Monoclinic Sb4Se2S3 from first principles

This crystal was derived from As4Se2S3 (C2/c) by replacing As by Sb.

Method
We optimised the atoms and lattice with plane-wave r2SCAN+D3(BJ) in VASP, keeping the symmetry. We then ran the hybrid HSE06+D3(BJ) (VASP) on the result.

Computing times, on virtual CPUs of a shared Intel Xeon server
Method | k-points | One run
r2SCAN+D3(BJ) (VASP) | 3×3×3 | 9.2 min on 2 CPUs
r2SCAN+rVV10 (VASP) | 3×3×3 | 11 min on 1 CPU
r2SCAN-L (VASP) | 3×3×3 | 12 min on 1 CPU
HSE06+D3(BJ) (VASP) | 2×2×2 | 6 min on 8 CPUs
HSEsol (VASP) | 2×2×2 | 5.3 min on 8 CPUs
One run is the wall time to compute the 18-atom cell from scratch, at fixed geometry with those k-points, plus any analysis of its bands, orbitals and charges, which differs between methods.

A machine-learned potential finds that this structure, once disturbed, distorts and gains at least 27 meV per atom. Spin-orbit coupling is left out of the properties listed below, though the crystal holds Sb. The formation energy's elemental references include the S8 molecule. Optical values are for the mean permittivity over polarisations, from direct transitions, broadened by 0.1 eV or more, and lack excitons, local fields and phonons. They have a k-mesh of their own (4×4×4), which can leave them a few per cent off. For HSE06+D3(BJ) they come from the transitions of r2SCAN+D3(BJ), all moved by the difference between the direct gaps, which can jump by a few tenths of an eV where that gap changes its k-point or its bands. The onset of absorption is not the band gap. In tests on known crystals, it was typically 23% too low in PBEsol and 8% too low in r2SCAN, but 9% too high with the hybrid HSE06.

Structure
The crystal is monoclinic (C2/c). Its primitive cell in POSCAR format:
Sb4Se2S3
1.0
5.3423 -5.7143 -0.0314
5.3423 5.7143 -0.0314
-3.1906 0 8.8622
S Sb Se
6 8 4
Direct
0.6745 0.3255 0.75
0.3255 0.6745 0.25
0.9437 0.2116 0.0718
0.0563 0.7884 0.9282
0.7884 0.0563 0.4282
0.2116 0.9437 0.5718
0.033 0.1774 0.6579
0.967 0.8226 0.3421
0.8226 0.967 0.8421
0.1774 0.033 0.1579
0.6813 0.5484 0.9885
0.3187 0.4516 0.0115
0.4516 0.3187 0.5115
0.5484 0.6813 0.4885
0.8055 0.5492 0.3976
0.1945 0.4508 0.6024
0.4508 0.1945 0.1024
0.5492 0.8055 0.8976

Properties
Method | Band gap (eV) | Formation energy (eV/atom) | Volume per atom (Å³) | Onset of strong absorption (10 per μm), in eV
r2SCAN+D3(BJ) | 0.70 | −0.197 | 30.00 | 1.59
HSE06+D3(BJ) | 1.04 | n/a | n/a | 1.85

In r2SCAN+D3(BJ) the valence edge is mainly Sb p and S p. LDA in the program Quantum ESPRESSO disagrees on the band gap, giving 0.07 eV. The machine-learned potential PET-OMAD-S+D3(BJ) disagrees on the volume per atom, giving 26.59 Å³.

Stability
At 0 K, the machine-learned potential PET-OMAD-S+D3(BJ) finds it unstable against strain.